Relaxed structures: Rb3NbSe3Te

The Se and Te atoms of Rb3NbSe3Te were arranged in different patterns on the sites that they share. All patterns used one cell of 16 atoms with 8 of these sites, and the atoms and the lattice relaxed.

Rb3NbSe3Te (R3m), relaxed in HSE06 (VASP):
{"group": "R3m", "cell": {"a": 11.396, "c": 8.225}, "sites": [["Nb", "3a", 0, 0, 0.6216], ["Rb", "9b", 0.0382, 0.5191, 0.6706], ["Se", "9b", 0.2203, 0.4407, 0.3896], ["Te", "3a", 0, 0, 0.2956]]}

Rb3NbSe3Te (R3m), relaxed in PBEsol (Quantum ESPRESSO):
{"group": "R3m", "cell": {"a": 11.016, "c": 8.219}, "sites": [["Nb", "3a", 0, 0, 0.6209], ["Rb", "9b", 0.0403, 0.5201, 0.671], ["Se", "9b", 0.2162, 0.4324, 0.3898], ["Te", "3a", 0, 0, 0.2948]]}

Rb3NbSe3Te (Cm), Cm order with 53% unlike pairs, relaxed in HSE06 (VASP):
{"group": "Cm", "cell": {"a": 8.566, "b": 11.396, "c": 7.132, "beta": 117.62}, "sites": [["Nb", "2a", 0.0157, 0, 0.6528], ["Rb", "2a", 0.4858, 0, 0.5657], ["Rb", "4b", 0.2069, 0.2786, 0.1231], ["Se", "2a", 0.0271, 0, 0.3255], ["Se", "4b", 0.3578, 0.3305, 0.6644], ["Te", "2a", 0.3419, 0, 0.979]]}

Rb3NbSe3Te (Cm), Cm order with 53% unlike pairs, relaxed in PBEsol (Quantum ESPRESSO):
{"group": "Cm", "cell": {"a": 8.395, "b": 11.017, "c": 6.928, "beta": 115.98}, "sites": [["Nb", "2a", 0.4836, 0.5, 0.3466], ["Rb", "2a", 0.0134, 0.5, 0.4365], ["Rb", "4b", 0.2939, 0.2199, 0.8762], ["Se", "2a", 0.4688, 0.5, 0.6829], ["Se", "4b", 0.1444, 0.1757, 0.3316], ["Te", "2a", 0.1575, 0.5, 0.0204]]}

Rb3NbSe3Te (Cm), Cm order with 53% unlike pairs, relaxed in r2SCAN (VASP):
{"group": "Cm", "cell": {"a": 8.523, "b": 11.3, "c": 7.074, "beta": 117.1}, "sites": [["Nb", "2a", 0.0159, 0, 0.6532], ["Rb", "2a", 0.4859, 0, 0.5653], ["Rb", "4b", 0.207, 0.279, 0.123], ["Se", "2a", 0.0284, 0, 0.3218], ["Se", "4b", 0.3565, 0.328, 0.6658], ["Te", "2a", 0.3427, 0, 0.9799]]}

Rb3NbSe3Te (Cc), relaxed in PBEsol (Quantum ESPRESSO):
{"group": "Cc", "cell": {"a": 11.694, "b": 11.944, "c": 8.44, "beta": 97.87}, "sites": [["Nb", "4a", 0.0595, 0.247, 0.681], ["Rb", "4a", 0.0901, 0.202, 0.1763], ["Rb", "4a", 0.312, 0.4914, 0.2571], ["Rb", "4a", 0.337, 0.0364, 0.6312], ["Se", "4a", 0.0392, 0.0715, 0.5401], ["Se", "4a", 0.2351, 0.2411, 0.8595], ["Se", "4a", 0.4014, 0.2204, 0.3303], ["Te", "4a", 0.0747, 0.4116, 0.4756]]}

Rb3NbSe3Te (Cc), relaxed in r2SCAN (VASP):
{"group": "Cc", "cell": {"a": 11.847, "b": 12.15, "c": 8.579, "beta": 97.22}, "sites": [["Nb", "4a", 0.0592, 0.2452, 0.6808], ["Rb", "4a", 0.09, 0.2008, 0.1757], ["Rb", "4a", 0.312, 0.4935, 0.2596], ["Rb", "4a", 0.3383, 0.0355, 0.6311], ["Se", "4a", 0.0394, 0.0723, 0.541], ["Se", "4a", 0.2322, 0.2391, 0.8555], ["Se", "4a", 0.402, 0.2227, 0.3291], ["Te", "4a", 0.0758, 0.4074, 0.4782]]}

Rb3NbSe3Te (Cmc21), Cm order with 40% unlike pairs, relaxed in PBEsol (Quantum ESPRESSO):
{"group": "Cmc2_1", "cell": {"a": 10.578, "b": 12.924, "c": 8.56}, "sites": [["Nb", "4a", 0, 0.2471, 0.2037], ["Rb", "4a", 0, 0.2243, 0.7098], ["Rb", "8b", 0.2291, 0.4939, 0.616], ["Se", "4a", 0, 0.3977, 0.3703], ["Se", "8b", 0.1811, 0.2531, 0.0389], ["Te", "4a", 0, 0.0679, 0.3575]]}

Rb3NbSe3Te (Cmc21), Cm order with 40% unlike pairs, relaxed in r2SCAN (VASP):
{"group": "Cmc2_1", "cell": {"a": 10.809, "b": 13.049, "c": 8.702}, "sites": [["Nb", "4a", 0, 0.2488, 0.7961], ["Rb", "4a", 0, 0.2255, 0.2896], ["Rb", "8b", 0.2299, 0.4924, 0.3853], ["Se", "4a", 0, 0.3988, 0.6318], ["Se", "8b", 0.178, 0.2545, 0.9584], ["Te", "4a", 0, 0.071, 0.6439]]}
